Relaxed structures: HfMn2P2

The outermost plane of Mn on both faces of a (100) film of HfMn2P2 was replaced by Cr, Fe or Re. The film has 20 atoms in its cell. They relaxed, at the in-plane lattice that an earlier step gave it.

A (100) film of HfMn2P2, about 8 Å thick (on the ordered crystal's own axes), spin-polarized, relaxed in PBEsol:
20
Lattice="8.8694 0 0 0 3.8041 0 0 0 18.6911" pbc="T T F"
P 1.15 1.902 6.41
P 7.719 1.902 6.41
Mn 2.275 0 6.48
Mn 6.594 0 6.48
Hf 4.435 1.902 6.812
Hf 0 0 8.388
P 3.284 0 8.419
P 5.585 0 8.419
Mn 2.201 1.902 8.386
Mn 6.669 1.902 8.386
Mn 2.234 0 10.305
Mn 6.635 0 10.305
P 1.15 1.902 10.272
Hf 4.435 1.902 10.303
P 7.719 1.902 10.272
Hf 0 0 11.879
Mn 2.16 1.902 12.211
Mn 6.71 1.902 12.211
P 3.285 0 12.281
P 5.585 0 12.281

A (100) film of HfMn2P2, about 8 Å thick (on the ordered crystal's own axes), spin-polarized, relaxed in r2SCAN (doubtful):
20
Lattice="8.8694 0 0 0 3.8041 0 0 0 18.6911" pbc="T T F"
Mn 2.342 0 6.266
Mn 6.528 0 6.266
P 1.1 1.902 6.412
P 7.769 1.902 6.412
Hf 4.435 1.902 6.895
Hf 0 0 8.346
P 3.298 0 8.447
P 5.571 0 8.447
Mn 2.251 1.902 8.379
Mn 6.619 1.902 8.379
P 1.137 1.902 10.244
P 7.733 1.902 10.244
Mn 2.184 0 10.312
Mn 6.686 0 10.312
Hf 4.435 1.902 10.345
Hf 0 0 11.796
P 3.334 0 12.279
P 5.535 0 12.279
Mn 2.093 1.902 12.425
Mn 6.777 1.902 12.425

A (100) film of HfMn2P2, about 8 Å thick (on the ordered crystal's own axes), with Cr for the outermost Mn, spin-polarized, relaxed in PBEsol:
20
Lattice="8.8694 0 0 0 3.8041 0 0 0 18.9093" pbc="T T F"
Cr 2.31 0 6.503
Cr 6.56 0 6.503
P 1.122 1.902 6.539
P 7.748 1.902 6.539
Hf 4.435 1.902 6.942
Hf 0 0 8.492
P 3.284 0 8.536
P 5.586 0 8.536
Mn 2.212 1.902 8.494
Mn 6.658 1.902 8.494
Mn 2.223 0 10.415
Mn 6.646 0 10.415
P 1.151 1.902 10.373
Hf 4.435 1.902 10.417
P 7.718 1.902 10.373
Hf 0 0 11.967
P 3.313 0 12.37
P 5.556 0 12.37
Cr 2.125 1.902 12.406
Cr 6.744 1.902 12.406

A (100) film of HfMn2P2, about 8 Å thick (on the ordered crystal's own axes), with Cr for the outermost Mn, spin-polarized, relaxed in r2SCAN (doubtful):
20
Lattice="8.8694 0 0 0 3.8041 0 0 0 18.9093" pbc="T T F"
Cr 2.341 0 6.432
Cr 6.529 0 6.432
P 1.09 1.902 6.502
P 7.779 1.902 6.502
Hf 4.435 1.902 7.023
Hf 0 0 8.407
Mn 2.276 1.902 8.47
Mn 6.593 1.902 8.47
P 3.313 0 8.596
P 5.557 0 8.596
P 1.122 1.902 10.313
P 7.747 1.902 10.313
Mn 2.159 0 10.439
Mn 6.711 0 10.439
Hf 4.435 1.902 10.502
Hf 0 0 11.886
P 3.344 0 12.407
P 5.525 0 12.407
Cr 2.094 1.902 12.477
Cr 6.775 1.902 12.477

A (100) film of HfMn2P2, about 8 Å thick (on the ordered crystal's own axes), with Fe for the outermost Mn, spin-polarized, relaxed in PBEsol:
20
Lattice="8.8694 0 0 0 3.8041 0 0 0 18.9093" pbc="T T F"
P 1.191 1.902 6.507
P 7.678 1.902 6.507
Fe 2.194 0 6.687
Fe 6.675 0 6.687
Hf 4.435 1.902 6.936
Hf 0 0 8.468
P 3.275 0 8.509
P 5.594 0 8.509
Mn 2.204 1.902 8.508
Mn 6.666 1.902 8.508
Mn 2.231 0 10.401
Mn 6.638 0 10.401
P 1.16 1.902 10.4
Hf 4.435 1.902 10.441
P 7.71 1.902 10.4
Hf 0 0 11.974
Fe 2.241 1.902 12.223
Fe 6.629 1.902 12.223
P 3.243 0 12.402
P 5.626 0 12.402

A (100) film of HfMn2P2, about 8 Å thick (on the ordered crystal's own axes), with Fe for the outermost Mn, spin-polarized, relaxed in r2SCAN (doubtful):
20
Lattice="8.8694 0 0 0 3.8041 0 0 0 18.9093" pbc="T T F"
P 1.159 1.902 6.466
P 7.711 1.902 6.466
Fe 2.201 0 6.603
Fe 6.668 0 6.603
Hf 4.435 1.902 6.935
Hf 0 0 8.431
P 3.266 0 8.496
P 5.603 0 8.496
Mn 2.181 1.902 8.492
Mn 6.688 1.902 8.492
Mn 2.253 0 10.417
Mn 6.616 0 10.417
P 1.168 1.902 10.413
P 7.701 1.902 10.413
Hf 4.435 1.902 10.478
Hf 0 0 11.974
Fe 2.234 1.902 12.306
Fe 6.636 1.902 12.306
P 3.276 0 12.443
P 5.593 0 12.443

A (100) film of HfMn2P2, about 8 Å thick (on the ordered crystal's own axes), with Re for the outermost Mn, relaxed in PBEsol:
20
Lattice="8.8694 0 0 0 3.8041 0 0 0 18.9093" pbc="T T F"
Re 2.325 0 6.502
Re 6.544 0 6.502
P 1.101 1.902 6.457
P 7.768 1.902 6.457
Hf 4.435 1.902 6.802
Mn 2.171 1.902 8.467
Mn 6.698 1.902 8.467
Hf 0 0 8.555
P 3.281 0 8.56
P 5.589 0 8.56
P 1.154 1.902 10.35
P 7.715 1.902 10.35
Mn 2.263 0 10.443
Mn 6.606 0 10.443
Hf 4.435 1.902 10.354
Hf 0 0 12.108
Re 2.109 1.902 12.407
Re 6.76 1.902 12.407
P 3.333 0 12.453
P 5.536 0 12.453

A (100) film of HfMn2P2, about 8 Å thick (on the ordered crystal's own axes), with Re for the outermost Mn, relaxed in r2SCAN:
20
Lattice="8.8694 0 0 0 3.8041 0 0 0 18.9093" pbc="T T F"
P 1.101 1.902 6.439
P 7.768 1.902 6.439
Re 2.321 0 6.479
Re 6.548 0 6.479
Hf 4.435 1.902 6.757
P 3.268 0 8.546
P 5.601 0 8.546
Mn 2.163 1.902 8.46
Mn 6.706 1.902 8.46
Hf 0 0 8.567
Hf 4.435 1.902 10.342
Mn 2.271 0 10.449
Mn 6.598 0 10.449
P 1.167 1.902 10.364
P 7.703 1.902 10.364
Hf 0 0 12.152
Re 2.113 1.902 12.43
Re 6.756 1.902 12.43
P 3.333 0 12.471
P 5.536 0 12.471
